ZrCr3Al2C2 (P3m1)

This crystal was derived from NbCr3Al2C2 (P3m1) by replacing Nb by Zr.

Method
We optimised the atoms and lattice with plane-wave r2SCAN in our DFT code, keeping the symmetry. For comparison we relaxed it with the hybrid HSE06 (our DFT code), PBEsol (our DFT code) and the machine-learned potential PET-OMat-S.

Computing times, on virtual CPUs of a shared AMD EPYC server
Method | k-points | One run
r2SCAN (our DFT code) | 14×14×3 | 49 s on 1 CPU
PBEsol (our DFT code) | 14×14×3 | 33 s on 1 CPU
SCAN (GPAW) | 14×14×3 | not given
HSE06 (our DFT code) | 11×11×3 | 64 s on 4 CPUs
PET-OMat-S | n/a | under 1 s on 1 CPU
PBEsol+DMFT (w2dynamics) | 18×18×4 | not given
One run is the wall time to compute the 8-atom cell from scratch, at fixed geometry with those k-points, plus any analysis of its bands, orbitals and charges, which differs between methods. DMFT's k-points and times are for primitive cells, which can have fewer atoms, and one run covers its bands and all the iterations of its loop.

The properties listed below are for a state with no moment on Cr. The formation energy's elemental references include diamond-cubic C. HSE06 tends to make a metal's bands too wide and its moments too large, so a GGA is often nearer to measurement. The density of states is a broadened average over interpolated bands, and can be 20% or more from the value at the Fermi level itself.

Structure
The crystal is trigonal (P3m1). Its primitive cell in POSCAR format:
ZrCr3Al2C2
1.0
2.9457 0 0
-1.4729 2.5511 0
0 0 13.1493
C Al Cr Zr
2 2 3 1
Direct
0.6667 0.3333 0.4193
0.6667 0.3333 0.8837
0 0 0.6528
0.3333 0.6667 0.1865
0 0 0.3423
0.3333 0.6667 0.4972
0.3333 0.6667 0.8113
0 0 0.9971

Properties
Property | r2SCAN | HSE06 | PBEsol | PET-OMat-S
Formation energy (eV/atom) | −0.159 | 0.153 | −0.264 | −0.249
Volume per atom (Å³) | 12.35 | 12.09 | 12.19 | 12.62
Bulk modulus (GPa) | 174 | 189 | 173 | 136
Density of states at E_F (states/eV per atom) | 0.58 | 0.25 | 0.66 | n/a
Shear modulus (GPa) | 124 | 137 | 121 | 96
Debye temperature from elasticity (K) | 678 | 710 | 668 | 600
Highest phonon at Γ (cm⁻¹) | n/a | 702 | 676 | 634

It has no band gap in r2SCAN, and the states at the Fermi level are mainly Cr d. It has none in HSE06 either. Dynamical mean-field theory (PBEsol+DMFT in w2dynamics; U = 4.5 eV and J = 0.7 eV on Cr d) describes the paramagnet at 600 K. Such results depend on U and J. The paramagnet is a Fermi liquid. It has a mass enhancement of 1.4 and no large unscreened d moment.

Stability
At 0 K, PBEsol finds no imaginary vibration at the zone centre.